CdSn3Te4 (P4/mmm)

The starting structure is a calculated one from the Alexandria database (agm006085606).

The geometry is from r2SCAN (our DFT code, 500 eV cutoff) under symmetry constraints. Values from PBEsol (our DFT code) and the machine-learned potential MACE-MPA-0 follow a separate relaxation.

Computing times, on virtual CPUs of a shared AMD EPYC server
Method | k-points | One run
r2SCAN (our DFT code) | 8×8×3 | 63 s on 1 CPU
r2SCAN (VASP) | 8×8×3 | not given
PBEsol (our DFT code) | 8×8×3 | 37 s on 1 CPU
r2SCAN+SOC (our DFT code) | 8×8×3 | 83 s on 2 CPUs
TASK (VASP) | 8×8×3 | not given
HSE06 (our DFT code) | 8×8×3 | 68 s on 8 CPUs
HISS (our DFT code) | 8×8×3 | 49 s on 8 CPUs
MACE-MPA-0 | n/a | under 1 s on 1 CPU
One run is the wall time to compute the 8-atom cell from scratch, at fixed geometry with those k-points, plus any analysis of its bands, orbitals and charges, which differs between methods.

The density of states is a broadened average over interpolated bands, and can be 20% or more from the value at the Fermi level itself. A review of the runs doubts the density of states from r2SCAN (our DFT code) and r2SCAN+SOC (our DFT code), as the k-mesh, or the interpolation on it, may be too coarse.

Tetragonal, P4/mmm (No. 123), with a = 4.450 Å, c = 12.590 Å
Cd 1a (0, 0, 0)
Sn 1b (0, 0, 1/2), 2h (1/2, 1/2, 0.2465)
Te 1c (1/2, 1/2, 0), 1d (1/2, 1/2, 1/2), 2g (0, 0, 0.2451)

At 0 K, PBEsol finds no imaginary vibration at the zone centre, though MACE-MPA-0 finds a vibration that is very soft or unstable.

Property | r2SCAN | PBEsol | MACE-MPA-0
Formation energy (eV/atom) | −0.293 | −0.280 | −0.313
Volume per atom (Å³) | 31.17 | 29.97 | 31.78
Bulk modulus (GPa) | n/a | 49 | 38
Density of states at E_F (states/eV per atom) | 0.13 | 0.19 | n/a
Shear modulus (GPa) | n/a | 23 | 20
Debye temperature from elasticity (K) | n/a | 199 | 183
Highest phonon at Γ (cm⁻¹) | n/a | 113 | 109

It has no band gap in r2SCAN. It has none in HSE06 or HISS either.